Relaxed structures: InTaO4

In InTaO4, a fraction x of the Ta atoms was replaced by Nb. Every composition used one cell of 12 atoms with 2 of these sites, and the atoms and the lattice relaxed.

InTaO4 (P2/c), relaxed in TM (VASP):
{"group": "P2/c", "cell": {"a": 4.87, "b": 5.815, "c": 5.176, "beta": 91.3}, "sites": [["In", "2e", 0, 0.1807, 0.75], ["O", "4g", 0.2414, 0.1165, 0.0992], ["O", "4g", 0.2843, 0.3996, 0.5612], ["Ta", "2f", 0.5, 0.3235, 0.25]]}

In2TaNbO8 (P2), relaxed in r2SCAN (VASP):
{"group": "P2", "cell": {"a": 4.855, "b": 5.807, "c": 5.17, "beta": 91.18}, "sites": [["In", "1a", 0, 0.8222, 0], ["In", "1b", 0, 0.1806, 0.5], ["Nb", "1d", 0.5, 0.6771, 0.5], ["O", "2e", 0.2401, 0.8794, 0.3499], ["O", "2e", 0.2409, 0.1185, 0.8484], ["O", "2e", 0.285, 0.3967, 0.3122], ["O", "2e", 0.2859, 0.6022, 0.813], ["Ta", "1c", 0.5, 0.3263, 0]]}

In2TaNbO8 (P2), relaxed in TM (VASP):
{"group": "P2", "cell": {"a": 4.88, "b": 5.806, "c": 5.164, "beta": 91.18}, "sites": [["In", "1a", 0, 0.8174, 0], ["In", "1b", 0, 0.1856, 0.5], ["Nb", "1d", 0.5, 0.6816, 0.5], ["O", "2e", 0.2409, 0.8835, 0.3497], ["O", "2e", 0.242, 0.1143, 0.848], ["O", "2e", 0.2837, 0.3997, 0.3094], ["O", "2e", 0.2846, 0.5992, 0.8101], ["Ta", "1c", 0.5, 0.322, 0]]}

In2TaNbO8 (P2), relaxed in HSE06 (VASP):
{"group": "P2", "cell": {"a": 4.843, "b": 5.797, "c": 5.156, "beta": 91.25}, "sites": [["In", "1a", 0, 0.8229, 0], ["In", "1b", 0, 0.1799, 0.5], ["Nb", "1d", 0.5, 0.6758, 0.5], ["O", "2e", 0.2402, 0.1204, 0.8492], ["O", "2e", 0.2405, 0.877, 0.3508], ["O", "2e", 0.2864, 0.396, 0.313], ["O", "2e", 0.2873, 0.6034, 0.8132], ["Ta", "1c", 0.5, 0.3277, 0]]}

InNbO4 (P2/c), relaxed in r2SCAN (VASP):
{"group": "P2/c", "cell": {"a": 4.863, "b": 5.803, "c": 5.158, "beta": 91.02}, "sites": [["In", "2e", 0, 0.1815, 0.75], ["Nb", "2f", 0.5, 0.3218, 0.25], ["O", "4g", 0.2406, 0.1189, 0.0988], ["O", "4g", 0.2854, 0.3976, 0.5614]]}

InNbO4 (P2/c), relaxed in TM (VASP):
{"group": "P2/c", "cell": {"a": 4.891, "b": 5.797, "c": 5.15, "beta": 91.02}, "sites": [["In", "2e", 0, 0.187, 0.75], ["Nb", "2f", 0.5, 0.3168, 0.25], ["O", "4g", 0.2416, 0.1143, 0.0982], ["O", "4g", 0.284, 0.401, 0.5579]]}
